Tetragonal Sr2Ni3ZnGa4 from first principles

This crystal was built from Sr2Au3ZnGa4 (P-4m2) by replacing Au by Ni.

How was it computed?
The geometry is from PBEsol (our DFT code, 420 eV cutoff) under symmetry constraints. Values from the hybrid HSE06 (our DFT code), the machine-learned potential PET-OMat-S and r2SCAN (our DFT code) follow a separate relaxation.

Computing times, on virtual CPUs of a shared AMD EPYC server
Method | k-points | One run
PBEsol (our DFT code) | 8×8×3 | 41 s on 1 CPU
MVS (VASP) | 8×8×3 | not given
r2SCAN (our DFT code) | 8×8×3 | 54 s on 1 CPU
HSE06 (our DFT code) | 8×8×3 | 1.7 min on 6 CPUs
PET-OMat-S | n/a | under 1 s on 1 CPU
One run is the wall time to compute the 10-atom cell from scratch, at fixed geometry with those k-points, plus any analysis of its bands, orbitals and charges, which differs between methods.

The properties listed below are for a state with no moment on Ni. HSE06 tends to make a metal's bands too wide and its moments too large, so a GGA is often nearer to measurement. The density of states is a broadened average over interpolated bands, and can be 20% or more from the value at the Fermi level itself.

Where are the atoms?
The crystal is tetragonal, P-4m2 (No. 115), with a = 4.237 Å, c = 9.904 Å. Its sites are Zn 1b (1/2, 1/2, 0); Ga 1c (1/2, 1/2, 1/2), 1d (0, 0, 1/2), 2g (1/2, 0, 0.132); Sr 2g (0, 1/2, 0.250); Ni 1a (0, 0, 0), 2g (1/2, 0, 0.378).

What does the calculation predict?
Property | PBEsol | HSE06 | PET-OMat-S | r2SCAN
Formation energy (eV/atom) | −0.368 | −0.347 | −0.360 | −0.367
Volume per atom (Å³) | 17.78 | 18.48 | 18.70 | 18.19
Bulk modulus (GPa) | 82 | n/a | 70 | 80
Density of states at E_F (states/eV per atom) | 0.66 | 0.45 | n/a | 0.62
Shear modulus (GPa) | 25 | n/a | 20 | 26
Debye temperature from elasticity (K) | 251 | n/a | 226 | 256
Highest phonon at Γ (cm⁻¹) | 217 | n/a | 208 | 215

It has no band gap in PBEsol. It has none in HSE06 either.

What is known of its stability?
At 0 K, PBEsol finds no imaginary vibration at the zone centre, though PET-OMat-S finds it unstable, with imaginary vibration in a supercell of 40 atoms (down to 26i cm⁻¹).